Relaxed structures: FeSi

Films of FeSi with (001) faces were cut to different thicknesses. Each has the bulk's composition, and bare surfaces. The in-plane lattice was held at the bulk's, and all atoms relaxed.

The (001) surface of FeSi (P213), 11.1 Å film, relaxed in PBEsol (GPAW) (doubtful):
20
Lattice="4.4227 0 0 0 4.4227 0 0 0 22.8416" pbc="T T F"
Si 2.926 1.607 6.628
Fe 3.768 3.815 6.675
Si 1.546 3.72 7.265
Fe 0.669 1.575 7.504
Fe 2.808 0.606 8.758
Si 3.729 2.881 8.794
Si 0.686 0.686 9.604
Fe 1.604 2.81 9.708
Fe 3.81 3.803 10.923
Si 2.912 1.511 11.021
Si 1.51 3.723 11.821
Fe 0.613 1.591 11.918
Fe 2.819 0.599 13.133
Si 3.737 2.898 13.238
Si 0.694 0.67 14.047
Fe 1.615 2.818 14.083
Fe 3.754 3.786 15.337
Si 2.877 1.509 15.576
Fe 0.655 1.604 16.167
Si 1.497 3.819 16.213
